Computed properties of Pd2Pt2Al (C2/m)

This crystal was built from Ni4Al (I4/m) by replacing 50% of the Ni by Pt in an ordered pattern, then replacing Ni by Pd.

How was it computed?
Our DFT code relaxed the cell in PBEsol, with our DFT code's soft PAW datasets, plane waves to 420 eV, Gaussian smearing of 0.1 eV. A copy was also relaxed with the hybrid HSE06 (our DFT code) and the machine-learned potential MACE-MPA-0.

Computing times, on virtual CPUs of a shared AMD EPYC server
Method | k-points | One run
PBEsol (our DFT code) | 11×11×8 | 55 s on 1 CPU
r2SCAN (our DFT code) | 11×11×8 | 34 s on 1 CPU
TASK (VASP) | 11×11×8 | not given
HSE06 (our DFT code) | 9×9×7 | 39 s on 6 CPUs
MACE-MPA-0 | n/a | under 1 s on 1 CPU
One run is the wall time to compute the 5-atom cell from scratch, at fixed geometry with those k-points, plus any analysis of its bands, orbitals and charges, which differs between methods.

HSE06 tends to make a metal's bands too wide and its moments too large, so a GGA is often nearer to measurement. The density of states is a broadened average over interpolated bands, and can be 20% or more from the value at the Fermi level itself.

What does the calculation predict?
Property | Method and value
Formation energy (eV/atom) | PBEsol gives −0.508, HSE06 gives −0.619, MACE-MPA-0 gives −0.503
Volume per atom (Å³) | PBEsol gives 14.55, HSE06 gives 14.72, MACE-MPA-0 gives 15.11
Bulk modulus (GPa) | PBEsol gives 224, HSE06 gives 210, MACE-MPA-0 gives 190
Density of states at E_F (states/eV per atom) | PBEsol gives 0.81, HSE06 gives 0.51
Shear modulus (GPa) | PBEsol gives 53, HSE06 gives 40, MACE-MPA-0 gives 44

It has no band gap in PBEsol, and the states at the Fermi level are mainly Pt d and Pd d. It has none in HSE06 either.

What is known of its stability?
At 0 K, PBEsol finds no imaginary vibration at the zone centre.

Where are the atoms?
The crystal is monoclinic (C2/m). Its primitive cell in JSON:
{"lattice_angstrom": [[3.0573, 3.0098, -1.9644], [3.0573, 3.0098, 1.9644], [0.018, -6.0368, 0.0]], "species": ["Al", "Pt", "Pt", "Pd", "Pd"], "fractional": [[0.0, 0.0, 0.0], [0.3984, 0.3984, 0.1944], [0.6016, 0.6016, 0.8056], [0.1967, 0.1967, 0.5926], [0.8033, 0.8033, 0.4074]]}